Relaxed structures: Zr12PdIn3

The amount of Ti in Zr12PdIn3 was varied, by putting it in place of one Zr atom (site 3 of 5) in cells of 32 and 16 atoms. In each cell the atoms and the lattice relaxed.

Zr12PdIn3 (P4/mmm), relaxed in PBEsol (our DFT code):
{"group": "P4/mmm", "cell": {"a": 4.386, "c": 17.495}, "sites": [["In", "1d", 0.5, 0.5, 0.5], ["In", "2h", 0.5, 0.5, 0.2459], ["Pd", "1c", 0.5, 0.5, 0], ["Zr", "1a", 0, 0, 0], ["Zr", "1b", 0, 0, 0.5], ["Zr", "2g", 0, 0, 0.2452], ["Zr", "4i", 0, 0.5, 0.1195], ["Zr", "4i", 0, 0.5, 0.3738]]}

Zr12PdIn3 (P4/mmm), relaxed in N12 (VASP):
{"group": "P4/mmm", "cell": {"a": 4.408, "c": 17.595}, "sites": [["In", "1d", 0.5, 0.5, 0.5], ["In", "2h", 0.5, 0.5, 0.2461], ["Pd", "1c", 0.5, 0.5, 0], ["Zr", "1a", 0, 0, 0], ["Zr", "1b", 0, 0, 0.5], ["Zr", "2g", 0, 0, 0.2457], ["Zr", "4i", 0, 0.5, 0.1201], ["Zr", "4i", 0, 0.5, 0.3738]]}

Zr12PdIn3 (P4/mmm), relaxed in HSE06 (our DFT code):
{"group": "P4/mmm", "cell": {"a": 4.433, "c": 17.725}, "sites": [["In", "1d", 0.5, 0.5, 0.5], ["In", "2h", 0.5, 0.5, 0.2458], ["Pd", "1c", 0.5, 0.5, 0], ["Zr", "1a", 0, 0, 0], ["Zr", "1b", 0, 0, 0.5], ["Zr", "2g", 0, 0, 0.2459], ["Zr", "4i", 0, 0.5, 0.1201], ["Zr", "4i", 0, 0.5, 0.3739]]}

Ti substituting for Zr (site 3 of 5) in Zr12PdIn3 (P4/mmm), 4.17% Ti, relaxed in r2SCAN (our DFT code) (doubtful: the cells may differ in a second way, such as a distortion that only some of them made, so their differences needn't come from the stated change):
32
Lattice="-4.4345 4.4254 0.0175 -4.4351 -4.4261 0.0166 4.3669 0.0022 17.634" pbc="T T T"
Pd -2.217 -2.164 0.024
Pd -2.216 2.163 0.023
Zr -4.672 0.003 0.182
Zr -2.236 0.001 2.023
Zr -4.484 -2.299 2.151
Zr -4.483 2.301 2.156
Zr -6.76 0 2.289
In -2.264 -2.169 4.336
Zr -4.5 0.001 4.315
Ti -0.043 0.001 4.343
In -2.263 2.171 4.336
Zr -4.477 -2.241 6.567
Zr -6.739 0.001 6.569
Zr -2.227 0.001 6.572
Zr -4.477 2.243 6.567
Zr -4.472 0 8.75
In -2.253 -2.211 8.801
In -2.253 2.213 8.802
Zr -0.034 0.001 8.854
Zr -0.025 -2.251 11.034
Zr 2.221 0.001 11.011
Zr -0.025 2.252 11.035
Zr -2.272 0 11.05
Zr -0.029 0.001 13.231
In -2.234 -2.252 13.319
In -2.235 2.252 13.318
Zr -4.435 0 13.41
Zr -2.187 0.001 15.43
Zr -0.019 2.137 15.549
Zr -0.018 -2.137 15.554
Zr 2.174 0 15.674
Zr -4.256 -0.003 17.537

Ti substituting for Zr (site 3 of 5) in Zr12PdIn3 (P4/mmm), 4.17% Ti, relaxed in PBEsol (our DFT code) (doubtful: the cells may differ in a second way, such as a distortion that only some of them made, so their differences needn't come from the stated change):
32
Lattice="-4.3737 4.3669 0.0062 -4.3736 -4.3669 0.0061 4.3494 0.0002 17.4662" pbc="T T T"
Pd -2.187 -2.138 0.017
Pd -2.188 2.139 0.017
Zr -4.563 0 0.121
Zr -2.173 0 2.023
Zr -4.389 -2.242 2.129
Zr -4.388 2.243 2.128
Zr -6.626 0 2.234
In -2.2 -2.145 4.293
Zr -4.406 0 4.27
Ti -0.004 0 4.295
In -2.2 2.145 4.293
Zr -4.388 -2.21 6.491
Zr -6.606 0 6.487
Zr -2.177 0 6.5
Zr -4.388 2.21 6.491
In -2.199 -2.184 8.707
Zr -4.387 0 8.67
Zr -0.012 0 8.745
In -2.199 2.183 8.707
Zr -0.009 -2.208 10.922
Zr -2.215 0 10.931
Zr 2.197 0 10.908
Zr -0.009 2.207 10.922
Zr -0.019 0 13.123
In -2.193 -2.218 13.172
Zr -4.363 0 13.232
In -2.193 2.218 13.172
Zr -2.161 -0.001 15.287
Zr -0.01 -2.138 15.387
Zr -0.008 2.138 15.388
Zr 2.156 0 15.49
Zr -4.207 0.003 17.4

Ti substituting for Zr (site 3 of 5) in Zr12PdIn3 (P4/mmm), 4.17% Ti, relaxed in HSE06 (our DFT code) (doubtful: the cells may differ in a second way, such as a distortion that only some of them made, so their differences needn't come from the stated change):
32
Lattice="-4.4367 4.426 0.0263 -4.4369 -4.4262 0.0261 4.3326 0.0006 17.5869" pbc="T T T"
Pd -2.213 -2.162 0.026
Pd -2.215 2.162 0.026
Zr -4.723 -0.002 0.214
Zr -2.271 0 2.004
Zr -4.515 -2.32 2.159
Zr -4.514 2.32 2.157
Zr -6.792 0 2.33
In -2.295 -2.164 4.333
Zr -4.53 0 4.321
Ti -0.077 0 4.329
In -2.295 2.164 4.333
Zr -4.503 -2.245 6.564
Zr -6.795 0 6.574
Zr -2.234 0 6.566
Zr -4.503 2.245 6.564
Zr -4.498 0 8.705
In -2.275 -2.21 8.788
In -2.275 2.21 8.788
Zr -0.051 0 8.867
Zr -0.039 -2.269 11.01
Zr -2.302 0 11.034
Zr 2.221 0 10.97
Zr -0.039 2.269 11.01
Zr -0.045 0 13.166
In -2.246 -2.264 13.294
In -2.245 2.264 13.294
Zr -4.44 0 13.418
Zr -2.181 0 15.368
Zr -0.028 -2.116 15.511
Zr -0.028 2.116 15.513
Zr 2.171 0 15.682
Zr -4.214 0.003 17.482

Ti substituting for Zr (site 3 of 5) in Zr12PdIn3 (P4/mmm), 8.33% Ti, relaxed in r2SCAN (our DFT code):
16
Lattice="4.4115 0 0 0 4.4115 0 0 0 17.6592" pbc="T T T"
Zr 0 0 0.047
Pd 2.206 2.206 0.044
Zr 2.206 0 2.204
Zr 0 2.206 2.204
Ti 0 0 4.333
In 2.206 2.206 4.349
Zr 2.206 0 6.526
Zr 0 2.206 6.526
Zr 0 0 8.782
In 2.206 2.206 8.779
Zr 2.206 0 11.03
Zr 0 2.206 11.03
Zr 0 0 13.32
In 2.206 2.206 13.313
Zr 2.206 0 15.565
Zr 0 2.206 15.565

Ti substituting for Zr (site 3 of 5) in Zr12PdIn3 (P4/mmm), 8.33% Ti, relaxed in PBEsol (our DFT code):
16
Lattice="4.3567 0 0 0 4.3567 0 0 0 17.4516" pbc="T T T"
Zr 0 0 0.046
Pd 2.178 2.178 0.042
Zr 2.178 0 2.174
Zr 0 2.178 2.174
Ti 0 0 4.28
In 2.178 2.178 4.301
Zr 2.178 0 6.452
Zr 0 2.178 6.452
Zr 0 0 8.681
In 2.178 2.178 8.677
Zr 2.178 0 10.9
Zr 0 2.178 10.9
Zr 0 0 13.165
In 2.178 2.178 13.153
Zr 2.178 0 15.381
Zr 0 2.178 15.381

Ti substituting for Zr (site 3 of 5) in Zr12PdIn3 (P4/mmm), 8.33% Ti, relaxed in N12 (VASP):
16
Lattice="4.3827 0 0 0 4.3827 0 0 0 17.5145" pbc="T T T"
Zr 0 0 0.05
Pd 2.191 2.191 0.044
Zr 2.191 0 2.193
Zr 0 2.191 2.193
Ti 0 0 4.302
In 2.191 2.191 4.318
Zr 2.191 0 6.47
Zr 0 2.191 6.47
Zr 0 0 8.709
In 2.191 2.191 8.706
Zr 2.191 0 10.94
Zr 0 2.191 10.94
Zr 0 0 13.208
In 2.191 2.191 13.199
Zr 2.191 0 15.431
Zr 0 2.191 15.431

Ti substituting for Zr (site 3 of 5) in Zr12PdIn3 (P4/mmm), 8.33% Ti, relaxed in HSE06 (our DFT code):
16
Lattice="4.4075 0 0 0 4.4075 0 0 0 17.6409" pbc="T T T"
Zr 0 0 0.043
Pd 2.204 2.204 0.05
Zr 2.204 0 2.212
Zr 0 2.204 2.212
Ti 0 0 4.333
In 2.204 2.204 4.346
Zr 2.204 0 6.519
Zr 0 2.204 6.519
Zr 0 0 8.773
In 2.204 2.204 8.768
Zr 2.204 0 11.014
Zr 0 2.204 11.014
Zr 0 0 13.301
In 2.204 2.204 13.298
Zr 2.204 0 15.542
Zr 0 2.204 15.542
